Relaxed structures: Sc2CuS

The outermost plane of Sc on both faces of a (110) film of Sc2CuS was replaced by Al, Y or Lu. The film has 24 atoms in its cell. They relaxed, at the in-plane lattice that an earlier step gave it.

A (110) film of Sc2CuS, about 10 Å thick (on the ordered crystal's own axes), relaxed in PBEsol:
24
Lattice="3.7159 0 0 0 10.5141 0 0 0 23.0428" pbc="T T F"
Sc 0.929 1.516 6.733
S 0.929 3.989 6.833
Sc 0.929 6.434 7.558
Cu 0.929 9.371 7.788
Cu 2.787 0.471 8.12
Sc 2.787 3.551 8.615
S 2.787 6.015 9.124
Sc 2.787 8.503 9.472
Sc 0.929 0.833 10.005
S 0.929 3.301 10.41
Sc 0.929 5.789 10.865
Cu 0.929 8.806 11.397
Cu 2.787 10.412 11.646
Sc 2.787 2.915 12.178
S 2.787 5.403 12.633
Sc 2.787 7.872 13.038
Sc 0.929 0.201 13.571
S 0.929 2.689 13.918
Sc 0.929 5.153 14.428
Cu 0.929 8.233 14.923
Cu 2.787 9.847 15.255
Sc 2.787 2.271 15.485
S 2.787 4.716 16.21
Sc 2.787 7.189 16.31

A (110) film of Sc2CuS, about 10 Å thick (on the ordered crystal's own axes), with Al for the outermost Sc, relaxed in PBEsol:
24
Lattice="3.7159 0 0 0 10.5141 0 0 0 22.5839" pbc="T T F"
S 0.929 4.042 6.588
Al 0.929 1.682 6.861
Sc 0.929 6.471 7.341
Cu 0.929 9.448 7.581
Cu 2.787 0.579 7.836
Sc 2.787 3.598 8.366
S 2.787 6.053 8.906
Sc 2.787 8.53 9.306
Sc 0.929 0.846 9.746
S 0.929 3.323 10.166
Sc 0.929 5.806 10.649
Cu 0.929 8.795 11.198
Cu 2.787 10.423 11.385
Sc 2.787 2.899 11.935
S 2.787 5.382 12.418
Sc 2.787 7.859 12.838
Sc 0.929 0.174 13.278
S 0.929 2.652 13.678
Sc 0.929 5.107 14.218
Cu 0.929 8.125 14.748
Cu 2.787 9.771 15.003
Sc 2.787 2.234 15.243
Al 2.787 7.022 15.723
S 2.787 4.662 15.995

A (110) film of Sc2CuS, about 10 Å thick (on the ordered crystal's own axes), with Y for the outermost Sc, relaxed in PBEsol:
24
Lattice="3.7159 0 0 0 10.5141 0 0 0 22.5839" pbc="T T F"
Y 0.929 1.467 6.243
S 0.929 4.058 6.592
Sc 0.929 6.473 7.352
Cu 0.929 9.342 7.588
Cu 2.787 0.448 7.889
Sc 2.787 3.584 8.369
S 2.787 6.029 8.916
Sc 2.787 8.51 9.282
Sc 0.929 0.845 9.751
S 0.929 3.31 10.159
Sc 0.929 5.795 10.655
Cu 0.929 8.801 11.187
Cu 2.787 10.417 11.397
Sc 2.787 2.91 11.929
S 2.787 5.395 12.425
Sc 2.787 7.86 12.833
Sc 0.929 0.194 13.302
S 0.929 2.675 13.668
Sc 0.929 5.121 14.215
Cu 0.929 8.257 14.695
Cu 2.787 9.876 14.996
Sc 2.787 2.231 15.232
S 2.787 4.646 15.992
Y 2.787 7.237 16.341

A (110) film of Sc2CuS, about 10 Å thick (on the ordered crystal's own axes), with Lu for the outermost Sc, relaxed in PBEsol:
24
Lattice="3.7159 0 0 0 10.5141 0 0 0 22.5839" pbc="T T F"
Lu 0.929 1.494 6.321
S 0.929 4.054 6.596
Sc 0.929 6.482 7.353
Cu 0.929 9.365 7.583
Cu 2.787 0.47 7.878
Sc 2.787 3.584 8.377
S 2.787 6.031 8.915
Sc 2.787 8.508 9.29
Sc 0.929 0.844 9.74
S 0.929 3.309 10.163
Sc 0.929 5.795 10.654
Cu 0.929 8.802 11.187
Cu 2.787 10.417 11.397
Sc 2.787 2.91 11.93
S 2.787 5.396 12.421
Sc 2.787 7.861 12.843
Sc 0.929 0.197 13.294
S 0.929 2.673 13.669
Sc 0.929 5.121 14.207
Cu 0.929 8.234 14.706
Cu 2.787 9.854 15.001
Sc 2.787 2.223 15.231
S 2.787 4.651 15.988
Lu 2.787 7.21 16.263
